Relaxed structures: Au3Ag

Films of Au3Ag with (010) faces were cut to different thicknesses. Each has the bulk's composition, and bare surfaces. Indices refer to the conventional cell of the ordered crystal (C2/m). On the cubic axes of the simpler crystal in which Ag and Au aren't told apart, (010) is of the type {110}. The in-plane lattice was held at the bulk's, and all atoms relaxed.

Au3Ag (C2/m), relaxed in PBEsol:
{"group": "C2/m", "cell": {"a": 9.534, "b": 2.877, "c": 5.0, "beta": 99.72}, "sites": [["Ag", "2a", 0, 0, 0], ["Au", "2d", 0, 0.5, 0.5], ["Au", "4i", 0.2497, 0, 0.7508]]}

The (010) surface of Au3Ag (C2/m), 4.3 Å film, relaxed in PBEsol:
12
Lattice="4.9995 -0.0059 0 -1.5967 9.3995 0 0 0 15.8612" pbc="T T F"
Au 2.5 -0.003 6.526
Au 0.923 2.339 6.548
Ag -0.798 4.7 6.549
Au 2.48 7.055 6.548
Ag 0 0 7.931
Au 3.41 2.331 7.931
Au 1.701 4.697 7.931
Au -0.007 7.062 7.931
Au 2.5 -0.003 9.335
Au 0.923 2.339 9.313
Ag -0.798 4.7 9.312
Au 2.48 7.055 9.313

The (010) surface of Au3Ag (C2/m), 5.7 Å film, relaxed in PBEsol:
16
Lattice="4.9995 -0.0059 0 -1.5967 9.3995 0 0 0 17.2917" pbc="T T F"
Au 2.5 -0.003 6.607
Au 0.901 2.319 6.65
Ag -0.798 4.7 6.559
Au 2.502 7.074 6.65
Au 3.393 2.348 7.789
Au 1.701 4.697 7.81
Au 0.01 7.046 7.789
Ag 0 0 7.887
Ag -0.798 4.7 9.405
Au 2.5 -0.003 9.482
Au 0.808 2.346 9.503
Au 2.594 7.047 9.503
Au 3.3 2.375 10.642
Au 0.102 7.019 10.642
Ag 0 0 10.732
Au 1.701 4.697 10.684

The (010) surface of Au3Ag (C2/m), 7.2 Å film, relaxed in PBEsol:
20
Lattice="4.9995 -0.0059 0 -1.5967 9.3995 0 0 0 18.7223" pbc="T T F"
Ag -0.798 4.7 6.538
Au 2.5 -0.003 6.562
Au 0.906 2.327 6.588
Au 2.497 7.066 6.588
Au 1.701 4.697 7.837
Ag 0 0 7.881
Au 3.384 2.354 7.853
Au 0.018 7.039 7.853
Au 2.5 -0.003 9.361
Au 0.86 2.371 9.361
Ag -0.798 4.7 9.361
Au 2.543 7.022 9.361
Ag 0 0 10.841
Au 3.384 2.354 10.869
Au 1.701 4.697 10.885
Au 0.018 7.039 10.869
Au 0.906 2.327 12.135
Au 2.497 7.066 12.135
Au 2.5 -0.003 12.161
Ag -0.798 4.7 12.184

The (010) surface of Au3Ag (C2/m), 8.6 Å film, relaxed in PBEsol:
24
Lattice="4.9995 -0.0059 0 -1.5967 9.3995 0 0 0 20.1529" pbc="T T F"
Ag -0.798 4.7 6.523
Au 2.5 -0.003 6.573
Au 0.887 2.332 6.61
Au 2.515 7.062 6.61
Au 3.379 2.35 7.821
Au 1.701 4.697 7.83
Au 0.024 7.043 7.821
Ag 0 0 7.865
Au 2.5 -0.003 9.405
Au 0.849 2.344 9.42
Ag -0.798 4.7 9.35
Au 2.553 7.049 9.42
Au 3.352 2.35 10.732
Au 1.701 4.697 10.748
Au 0.051 7.044 10.732
Ag 0 0 10.803
Au 2.5 -0.003 12.323
Au 0.822 2.343 12.332
Ag -0.798 4.7 12.288
Au 2.58 7.05 12.332
Au 3.314 2.362 13.543
Au 0.089 7.031 13.543
Ag 0 0 13.629
Au 1.701 4.697 13.58
